Crystal record: Sc2InAl2N5 (P-1)

This crystal was derived from Sc2InGa2N5 (C2/m; itself made from ScN by substitution) by rearranging the Ga and In atoms into a pattern of space group P-1, then replacing Ga by Al.

We optimised the atoms and lattice with plane-wave r2SCAN in VASP, keeping the symmetry. We then ran the hybrid HSE06 (VASP) on the result. For comparison we relaxed it with PBEsol (VASP).

Computing times, on virtual CPUs of a shared AMD EPYC server
Method | k-points | One run
r2SCAN (VASP) | 4×4×3 | 3.7 min on 6 CPUs
PBEsol (VASP) | 4×4×3 | 4.5 min on 2 CPUs
SOGGA11-X (VASP) | 3×3×2 | 26 min on 16 CPUs
HSE06 (VASP) | 3×3×2 | 20 min on 16 CPUs
One run is the wall time to compute the 20-atom cell from scratch, at fixed geometry with those k-points, plus any analysis of its bands, orbitals and charges, which differs between methods.

data_Sc2InAl2N5
_symmetry_space_group_name_H-M 'P-1'
_symmetry_Int_Tables_number 2
_cell_length_a 5.323
_cell_length_b 5.415
_cell_length_c 8.134
_cell_angle_alpha 71.44
_cell_angle_beta 72.01
_cell_angle_gamma 81.46
loop_
_atom_site_label
_atom_site_fract_x
_atom_site_fract_y
_atom_site_fract_z
N1 0.5184 0.0783 0.2993
N2 0.0032 0.5793 0.7905
N3 0.4964 0.6743 0.1284
N4 0.0218 0.2292 0.5892
N5 0 0 0
N6 0.5 0.5 0.5
Sc1 0.751 0.3435 0.049
Sc2 0.747 0.1504 0.4515
Al1 0.2316 0.4693 0.3548
In1 0.2474 0.0527 0.152
Al2 0.2628 0.2692 0.7334

Band gap (eV): r2SCAN gives 2.20, HSE06 gives 3.01, PBEsol gives 1.72
Formation energy (eV/atom): r2SCAN gives −1.337, PBEsol gives −1.239
Volume per atom (Å³): r2SCAN gives 10.55, PBEsol gives 10.43
Harmonic-mean electron mass (m_e): r2SCAN gives 0.669, PBEsol gives 0.638

In r2SCAN the gap is indirect; the valence edge is mainly N p; the conduction edge is mainly Sc d. SOGGA11-X typically makes a semiconductor's gap 1.6 eV too wide. The hybrid SOGGA11-X in the program VASP disagrees on the band gap, giving 4.95 eV.

At 0 K, the machine-learned potential SevenNet-l3i5+D3(BJ) finds it unstable, with imaginary vibration at the zone centre (down to 123i cm⁻¹).